Relaxed structures: Sr5CaSnGeO2

In Sr5CaSnGeO2, every Sr atom was replaced by Mg or Pb. Each began in the structure of Sr5CaSnGeO2, and the atoms and the lattice relaxed within its symmetry.

Sr5CaSnGeO2 (Amm2), relaxed in PBEsol (VASP):
{"group": "Amm2", "cell": {"a": 5.05, "b": 9.837, "c": 10.096}, "sites": [["Ca", "2b", 0.5, 0, 0.729], ["Ge", "2a", 0, 0, 0.0034], ["O", "4e", 0.5, 0.24, 0.7496], ["Sn", "2a", 0, 0, 0.5008], ["Sr", "2b", 0.5, 0, 0.2659], ["Sr", "4d", 0, 0.2413, 0.7513], ["Sr", "4e", 0.5, 0.2268, 0.9996]]}
